Computed properties of Ni4Cu5Al3 (P3m1)

This crystal was derived from Ag4Cu5Al3 (P3m1; itself made from Cu3Al by substitution) by replacing Ag by Ni.

How was it computed?
Our DFT code relaxed the cell in r2SCAN, with our DFT code's soft PAW datasets, plane waves to 500 eV, Gaussian smearing of 0.1 eV. That geometry also served for the hybrid HISS+SOC (our DFT code). A copy was also relaxed with the hybrid HSE06 (our DFT code) and the machine-learned potential MACE-MPA-0.

Computing times, on virtual CPUs of a shared AMD EPYC server
Method | k-points | One run
r2SCAN (our DFT code) | 9×9×3 | 77 s on 1 CPU
r2SCAN (VASP) | 9×9×3 | not given
r2SCAN+rVV10 (our DFT code) | 9×9×3 | 49 s on 1 CPU
HISS+SOC (our DFT code) | 9×9×3 | 7 min on 16 CPUs
HSE06 (our DFT code) | 9×9×3 | 71 s on 8 CPUs
MACE-MPA-0 | n/a | under 1 s on 1 CPU
PBEsol+DMFT (w2dynamics) | 10×10×4 | not given
One run is the wall time to compute the 12-atom cell from scratch, at fixed geometry with those k-points, plus any analysis of its bands, orbitals and charges, which differs between methods. DMFT's k-points and times are for primitive cells, which can have fewer atoms, and one run covers its bands and all the iterations of its loop.

The properties listed below are for a state with no moment on Ni. HSE06 tends to make a metal's bands too wide and its moments too large, so a GGA is often nearer to measurement. HISS+SOC tends to make a metal's bands too wide and its moments too large, so a GGA is often nearer to measurement. HISS is a doubly range-separated hybrid on PBE, with exact exchange only at middle range. The density of states is a broadened average over interpolated bands, and can be 20% or more from the value at the Fermi level itself.

What does the calculation predict?
Formation energy (eV/atom): r2SCAN gives −0.276, HSE06 gives −0.270, MACE-MPA-0 gives −0.282
Volume per atom (Å³): r2SCAN gives 11.55, HSE06 gives 11.74, MACE-MPA-0 gives 11.92
Density of states within 0.4 eV of E_F (states/eV per atom): r2SCAN gives 0.45, HSE06 gives 0.32, HISS+SOC gives 0.29

It has no band gap in r2SCAN. It has none in HISS+SOC or HSE06 either. Dynamical mean-field theory (PBEsol+DMFT in w2dynamics; U = 8.5 eV and J = 0.93 eV on Ni d) describes the paramagnet at 600 K. Such results depend on U and J. The paramagnet is a Fermi liquid. It has a mass enhancement of 1.2 and no large unscreened d moment.

Where are the atoms?
Trigonal, P3m1 (No. 156), with a = 4.024 Å, c = 9.879 Å
Al 1a (0, 0, 0.000), 1c (2/3, 1/3, 0.337), 1b (1/3, 2/3, 0.662)
Cu 1b (1/3, 2/3, 0.166), 1a (0, 0, 0.251), 1c (2/3, 1/3, 0.584), 1c (2/3, 1/3, 0.834), 1b (1/3, 2/3, 0.915)
Ni 1c (2/3, 1/3, 0.084), 1a (0, 0, 1/2), 1b (1/3, 2/3, 0.416), 1a (0, 0, 0.750)